Computed properties of Ag3Cu7 (Pmmm)

The starting structure is a calculated one from the Open Quantum Materials Database.

How was it computed?
The geometry is from r2SCAN (our DFT code, 500 eV cutoff) under symmetry constraints. Values from PBEsol (our DFT code) and the machine-learned potential PET-OMAD-S follow a separate relaxation.

Computing times, on virtual CPUs of a shared AMD EPYC server
Method | k-points | One run
r2SCAN (our DFT code) | 12×11×2 | 91 s on 1 CPU
r2SCAN (VASP) | 12×11×2 | not given
PBEsol (our DFT code) | 12×11×2 | 48 s on 1 CPU
r2SCAN (our DFT code, second run) | 12×11×2 | 56 s on 1 CPU
HSE06 (our DFT code) | 11×10×2 | 79 s on 8 CPUs
HSE12s (our DFT code) | 11×10×2 | 75 s on 8 CPUs
PET-OMAD-S | n/a | under 1 s on 1 CPU
One run is the wall time to compute the 10-atom cell from scratch, at fixed geometry with those k-points, plus any analysis of its bands, orbitals and charges, which differs between methods.

The relaxed crystal lies within 0.1 Å of the higher symmetry P4/mmm. In a test of crystals so near a higher symmetry, about one in twenty had stopped over 1 meV per atom short of its minimum. The density of states is a broadened average over interpolated bands, and can be 20% or more from the value at the Fermi level itself.

Where are the atoms?
The crystal is orthorhombic (Pmmm). Its primitive cell in JSON:
{"lattice_angstrom": [[2.9191, 0.0, 0.0], [0.0, 2.8456, 0.0], [0.0, 0.0, 15.9273]], "species": ["Cu", "Cu", "Cu", "Cu", "Cu", "Cu", "Cu", "Ag", "Ag", "Ag"], "fractional": [[0.0, 0.0, 0.0], [0.0, 0.0, 0.1733], [0.0, 0.0, 0.8267], [0.5, 0.5, 0.0866], [0.5, 0.5, 0.9134], [0.5, 0.5, 0.2596], [0.5, 0.5, 0.7404], [0.5, 0.5, 0.5], [0.0, 0.0, 0.3697], [0.0, 0.0, 0.6303]]}

What is known of its stability?
At 0 K, PBEsol finds almost no stiffness against one strain. In r2SCAN it is unstable against its elements.

What does the calculation predict?
Property | r2SCAN | PBEsol | PET-OMAD-S
Formation energy (eV/atom) | 0.050 | 0.048 | 0.041
Volume per atom (Å³) | 13.23 | 12.96 | 12.95
Bulk modulus (GPa) | n/a | n/a | 138
Density of states at E_F (states/eV per atom) | 0.29 | 0.30 | n/a
Highest phonon at Γ (cm⁻¹) | n/a | 249 | 242

It has no band gap in r2SCAN. It has none in HSE06 or HSE12s either. The force field EAM has no result, as it relaxes the parent to another structure.